Relaxed structures: AgInTe2

Films of AgInTe2 with (11-20) faces were cut to different thicknesses. Each has the bulk's composition, and bare surfaces. The in-plane lattice was held at the bulk's, and all atoms relaxed.

The (11-20) surface of AgInTe2 (R-3m), 4.2 Å film, relaxed in PBEsol (GPAW):
8
Lattice="7.2078 0.0001 0 -2.443 6.8451 0 0 0 15.1029" pbc="T T F"
Te 1.939 1.545 5.722
Te 2.826 5.3 5.722
Ag 0 0 6.364
In 3.604 0 7.325
In 2.382 3.423 7.778
Ag -1.222 3.423 8.739
Te 4.047 1.878 9.381
Te 0.717 4.967 9.381

The (11-20) surface of AgInTe2 (R-3m), 6.3 Å film, relaxed in PBEsol (GPAW):
12
Lattice="7.2078 0.0001 0 -2.443 6.8451 0 0 0 17.2058" pbc="T T F"
Te 1.027 1.707 6.572
Ag -1.222 3.423 6.588
Te 3.738 5.138 6.572
In 3.604 0 6.662
Ag 0 0 8.603
Te 4.821 1.813 8.603
In 2.382 3.423 8.603
Te -0.056 5.032 8.603
In 3.604 0 10.544
Te 1.027 1.707 10.634
Ag -1.222 3.423 10.618
Te 3.738 5.138 10.634

The (11-20) surface of AgInTe2 (R-3m), 8.4 Å film, relaxed in PBEsol (GPAW):
16
Lattice="7.2078 0.0001 0 -2.443 6.8451 0 0 0 19.3087" pbc="T T F"
Te 1.112 1.671 6.419
Te 3.652 5.174 6.419
In 3.604 0 6.846
Ag -1.222 3.423 6.805
In 2.382 3.423 8.316
Ag 0 0 8.367
Te 4.842 1.786 8.745
Te -0.077 5.059 8.745
Te 1.145 1.637 10.564
Te 3.62 5.208 10.564
Ag -1.222 3.423 10.942
In 3.604 0 10.993
Ag 0 0 12.504
In 2.382 3.423 12.463
Te 4.874 1.751 12.89
Te -0.109 5.094 12.89
